Hf2ZrTiN4 (Pmm2)

The starting structure is that of HfN (Fm-3m), with 1/4 of the Hf replaced by Zr and 1/4 of the Hf replaced by Ti in one ordered arrangement.

Method
We optimised the atoms and lattice with plane-wave PBE in VASP, keeping the symmetry. For comparison we relaxed it with the machine-learned potential PET-MAD-S 1.6.

Computing times, on virtual CPUs of a shared server
Method | k-points | One run
PBE (VASP) | 11×8×6 | 5.3 min on 1 CPU
PET-MAD-S 1.6 | n/a | under 1 s on 1 CPU
One run is the wall time to compute the 8-atom cell from scratch, at fixed geometry with those k-points, plus any analysis of its bands, orbitals and charges, which differs between methods.

The density of states is a broadened average over interpolated bands, and can be 20% or more from the value at the Fermi level itself.

Properties
Method | Formation energy (eV/atom) | Volume per atom (Å³) | Bulk modulus (GPa) | Density of states at E_F (states/eV per atom)
PBE | −1.731 | 11.36 | n/a | 0.36
PET-MAD-S 1.6 | −1.933 | 11.34 | 220 | n/a

It has no band gap in PBE, and the states at the Fermi level are mainly Ti d and Hf d.

Stability
At 0 K, PET-MAD-S 1.6 finds no imaginary vibration in a supercell of 32 atoms.

Structure
data_Hf2ZrTiN4
_symmetry_space_group_name_H-M 'Pmm2'
_symmetry_Int_Tables_number 25
_cell_length_a 3.185
_cell_length_b 4.493
_cell_length_c 6.354
_cell_angle_alpha 90
_cell_angle_beta 90
_cell_angle_gamma 90
loop_
_atom_site_label
_atom_site_fract_x
_atom_site_fract_y
_atom_site_fract_z
N1 0 0.5 0.9936
N2 0.5 0 0.7482
N3 0 0.5 0.507
N4 0.5 0 0.2523
Ti1 0 0 0.4958
Zr1 0.5 0.5 0.2573
Hf1 0 0 0.0024
Hf2 0.5 0.5 0.7434